Orthorhombic Pb2Cd3S4Se from first principles

This crystal was modelled from Pb2Zn3S4Se (Imm2; itself made from Zn5S4Se by substitution) by replacing Zn by Cd.

Structure relaxed by PBEsol in the program VASP. Relaxed separately: the machine-learned potential PET-OMat-S.

Computing times, on virtual CPUs of a shared server
Method | k-points | One run
PBEsol (VASP) | 7×7×7 | 3.2 min on 4 CPUs
PET-OMat-S | n/a | under 1 s on 1 CPU
One run is the wall time to compute the 10-atom cell from scratch, at fixed geometry with those k-points, plus any analysis of its bands, orbitals and charges, which differs between methods.

A machine-learned potential finds that this structure, once disturbed, distorts and gains at least 16 meV per atom. Spin-orbit coupling is left out of the properties listed below, though the crystal holds Pb. The formation energy's elemental references include the S8 molecule. In PBEsol, the valence edge lies off the points of symmetry and was only roughly located, which at times puts the hole mass 10% or more off.

data_Pb2Cd3S4Se
_symmetry_space_group_name_H-M 'Imm2'
_symmetry_Int_Tables_number 44
_cell_length_a 4.241
_cell_length_b 4.295
_cell_length_c 31.881
_cell_angle_alpha 90
_cell_angle_beta 90
_cell_angle_gamma 90
loop_
_atom_site_label
_atom_site_fract_x
_atom_site_fract_y
_atom_site_fract_z
S1 0.5 0 0.1473
S2 0 0.5 0.0324
S3 0 0.5 0.4456
S4 0.5 0 0.3589
Cd1 0 0 0.315
Cd2 0 0 0.4885
Cd3 0 0 0.9018
Se1 0 0.5 0.2668
Pb1 0 0 0.7044
Pb2 0 0 0.0894

At 0 K, PET-OMat-S finds it unstable, with imaginary vibration at the zone centre (down to 31i cm⁻¹).

Band gap (eV): PBEsol gives 0.95
Formation energy (eV/atom): PBEsol gives −0.458, PET-OMat-S gives −0.518
Volume per atom (Å³): PBEsol gives 29.03, PET-OMat-S gives 30.60
Harmonic-mean electron mass (m_e): PBEsol gives 1.181
Harmonic-mean hole mass (m_e): PBEsol gives 0.86

In PBEsol the gap is indirect; the conduction edge is mainly Pb p. Local-orbital PBE in the program SIESTA disagrees on the band gap, giving 1.20 eV.